Relaxed structures: TiSe2

The amount of As in TiSe2 was varied, by putting it in place of one Se atom in cells of 27, 12 and 6 atoms. In each cell the atoms and the lattice relaxed.

As substituting for Se in TiSe2 (P-3m1), 5.56% As, relaxed in r2SCAN+D3(BJ) (VASP):
{"group": "R3m", "cell": {"a": 10.621, "c": 17.819}, "sites": [["As", "3a", 0, 0, 0.8644], ["Se", "3a", 0, 0, 0.1962], ["Se", "3a", 0, 0, 0.5288], ["Se", "9b", 0.1105, 0.5553, 0.3594], ["Se", "9b", 0.1106, 0.2212, 0.0256], ["Se", "9b", 0.1106, 0.5553, 0.0261], ["Se", "18c", 0.0005, 0.3338, 0.8628], ["Ti", "9b", 0.2184, 0.1092, 0.7787], ["Ti", "9b", 0.222, 0.4441, 0.7781], ["Ti", "9b", 0.2222, 0.1111, 0.4435]]}

As substituting for Se in TiSe2 (P-3m1), 5.56% As, relaxed in PBE+D3(BJ) (GPAW):
{"group": "R3m", "cell": {"a": 10.432, "c": 17.417}, "sites": [["As", "3a", 0, 0, 0.5365], ["Se", "3a", 0, 0, 0.1995], ["Se", "3a", 0, 0, 0.867], ["Se", "9b", 0.1102, 0.2205, 0.6878], ["Se", "9b", 0.1105, 0.5552, 0.6887], ["Se", "9b", 0.1109, 0.5554, 0.0219], ["Se", "18c", 0.0005, 0.3334, 0.5336], ["Ti", "9b", 0.2198, 0.1099, 0.4449], ["Ti", "9b", 0.2219, 0.4438, 0.7772], ["Ti", "9b", 0.2222, 0.4444, 0.4446]]}

As substituting for Se in TiSe2 (P-3m1), 12.5% As, relaxed in r2SCAN+D3(BJ) (VASP):
12
Lattice="-1.7655 3.0556 -5.9133 1.7634 -3.0567 -5.9133 -3.5323 -6.1142 -0.0012" pbc="T T T"
As -1.772 -5.098 -7.453
Se -3.539 -2.043 -7.437
Se 0.005 -2.037 -7.43
Se -1.761 1.022 -7.43
Ti -3.521 -6.108 -5.903
Ti -0.017 -6.105 -5.917
Ti -1.767 -3.075 -5.917
Se -1.758 -7.142 -4.385
Se -3.535 -4.064 -4.385
Se 0.001 -4.074 -4.397
Se -1.776 -1.025 -4.386
Ti -3.531 -6.114 -0.013

As substituting for Se in TiSe2 (P-3m1), 12.5% As, relaxed in PBE+D3(BJ) (GPAW):
12
Lattice="-1.7326 3.0052 -5.7818 1.7363 -3.003 -5.7818 -3.4709 -6.0094 0.0023" pbc="T T T"
As -1.743 -5.012 -7.376
Se -3.474 -2.006 -7.339
Se 0.007 -1.998 -7.33
Se -1.727 1.005 -7.33
Ti -3.46 -6.003 -5.764
Ti -0.008 -6.002 -5.783
Ti -1.734 -3.014 -5.783
Se -1.718 -7.019 -4.213
Se -3.468 -3.987 -4.213
Se 0.003 -4.004 -4.231
Se -1.748 -1.009 -4.217
Ti -0.001 0 -0.007

As substituting for Se in TiSe2 (P-3m1), 25% As, relaxed in r2SCAN+D3(BJ) (VASP):
6
Lattice="1.7349 -3.0049 0 1.7349 3.0049 0 0 0 11.9832" pbc="T T T"
Ti 0 0 0.041
Se 1.735 -1.002 1.595
As 1.735 1.002 4.315
Ti 0 0 5.995
Se 1.735 -1.002 7.531
Se 1.735 1.002 10.481

As substituting for Se in TiSe2 (P-3m1), 25% As, relaxed in PBE+D3(BJ) (GPAW):
6
Lattice="1.6949 -2.9356 0 1.6949 2.9356 0 0 0 11.7701" pbc="T T T"
Ti 0 0 0.046
Se 1.695 -0.979 1.659
As 1.695 0.979 4.145
Ti 0 0 5.885
Se 1.695 -0.979 7.464
Se 1.695 0.979 10.226

As substituting for Se in TiSe2 (P-3m1), 25% As, relaxed in LDA (Quantum ESPRESSO):
6
Lattice="1.678 -2.9063 0 1.678 2.9063 0 0 0 11.6672" pbc="T T T"
Ti 0 0 0.046
Se 1.678 -0.969 1.641
As 1.678 0.969 4.117
Ti 0 0 5.832
Se 1.678 -0.969 7.392
Se 1.678 0.969 10.141
